Orthorhombic Cu2AlTeSe2 from first principles

The starting structure is a calculated one from the Alexandria database (agm004751356).

Method
We optimised the atoms and lattice with plane-wave r2SCAN in our DFT code, keeping the symmetry. We then ran the hybrid HSE06 (our DFT code) on the result. For comparison we relaxed it with PBEsol (our DFT code).

Computing times, on virtual CPUs of a shared AMD EPYC server
Method | k-points | One run
r2SCAN (our DFT code) | 5×5×5 | 2.3 min on 1 CPU
r2SCAN (VASP) | 5×5×5 | not given
PBEsol (our DFT code) | 5×5×5 | 77 s on 1 CPU
mBEEF (VASP) | 5×5×5 | not given
r2SCAN+D3(BJ) (our DFT code) | 5×5×5 | 86 s on 1 CPU
HSE06 (our DFT code) | 5×5×5 | 2.1 min on 8 CPUs
HISS (our DFT code) | 5×5×5 | 1.8 min on 8 CPUs
One run is the wall time to compute the 12-atom cell from scratch, at fixed geometry with those k-points, plus any analysis of its bands, orbitals and charges, which differs between methods.

HSE06 tends to make a metal's bands too wide and its moments too large, so a GGA is often nearer to measurement. The density of states is a broadened average over interpolated bands, and can be 20% or more from the value at the Fermi level itself.

Properties
Property | Method and value
Formation energy (eV/atom) | r2SCAN gives −0.450, PBEsol gives −0.330
Volume per atom (Å³) | r2SCAN gives 22.95, PBEsol gives 22.42
Bulk modulus (GPa) | PBEsol gives 69
Density of states within 0.4 eV of E_F (states/eV per atom) | r2SCAN gives 0.54, HSE06 gives 0.44, PBEsol gives 0.50
Shear modulus (GPa) | PBEsol gives 20
Debye temperature from elasticity (K) | PBEsol gives 229

It has no band gap in r2SCAN, and the states at the Fermi level are mainly Se p and Cu d. It has none in HSE06 or HISS either.

Stability
At 0 K, PBEsol finds no imaginary vibration at the zone centre.

Structure
The crystal is orthorhombic (Cmc21). Its primitive cell in fractional coordinates:
a, b, c = 6.886, 6.886, 6.697 Å; α, β, γ = 90°, 90°, 60.16°
Al 0.6909 0.3091 0.4598
Al 0.3091 0.6909 0.9598
Cu 0.0201 0.3344 0.9999
Cu 0.9799 0.6656 0.4999
Cu 0.6656 0.9799 0.9999
Cu 0.3344 0.0201 0.4999
Se 0.0115 0.3324 0.3552
Se 0.9885 0.6676 0.8552
Se 0.6676 0.9885 0.3552
Se 0.3324 0.0115 0.8552
Te 0.6778 0.3222 0.8557
Te 0.3222 0.6778 0.3557